Relaxed structures: Sc2In2AlN5

In Sc2In2AlN5, every Al atom was replaced by Ga or Y. Each began in the structure of Sc2In2AlN5, and the atoms and the lattice relaxed within its symmetry.

Sc2In2AlN5 (R-3m), relaxed in AM05 (VASP):
{"group": "R-3m", "cell": {"a": 3.171, "c": 38.442}, "sites": [["Al", "3a", 0, 0, 0], ["In", "6c", 0, 0, 0.2024], ["N", "3b", 0, 0, 0.5], ["N", "6c", 0, 0, 0.0951], ["N", "6c", 0, 0, 0.3042], ["Sc", "6c", 0, 0, 0.396]]}

Sc2In2AlN5 (R-3m), relaxed in LDA (SIESTA):
{"group": "R-3m", "cell": {"a": 3.154, "c": 38.206}, "sites": [["Al", "3a", 0, 0, 0], ["In", "6c", 0, 0, 0.2025], ["N", "3b", 0, 0, 0.5], ["N", "6c", 0, 0, 0.0947], ["N", "6c", 0, 0, 0.3041], ["Sc", "6c", 0, 0, 0.3958]]}

Sc2In2YN5 (R-3m), relaxed in r2SCAN (our DFT code):
{"group": "R-3m", "cell": {"a": 3.293, "c": 39.991}, "sites": [["In", "6c", 0, 0, 0.2004], ["N", "3b", 0, 0, 0.5], ["N", "6c", 0, 0, 0.0991], ["N", "6c", 0, 0, 0.2972], ["Sc", "6c", 0, 0, 0.4017], ["Y", "3a", 0, 0, 0]]}

Sc2In2YN5 (R-3m), relaxed in AM05 (VASP):
{"group": "R-3m", "cell": {"a": 3.279, "c": 39.776}, "sites": [["In", "6c", 0, 0, 0.2006], ["N", "3b", 0, 0, 0.5], ["N", "6c", 0, 0, 0.0988], ["N", "6c", 0, 0, 0.2974], ["Sc", "6c", 0, 0, 0.4015], ["Y", "3a", 0, 0, 0]]}

Sc2In2YN5 (R-3m), relaxed in LDA (SIESTA):
{"group": "R-3m", "cell": {"a": 3.26, "c": 39.548}, "sites": [["In", "6c", 0, 0, 0.2007], ["N", "3b", 0, 0, 0.5], ["N", "6c", 0, 0, 0.0984], ["N", "6c", 0, 0, 0.2973], ["Sc", "6c", 0, 0, 0.4014], ["Y", "3a", 0, 0, 0]]}
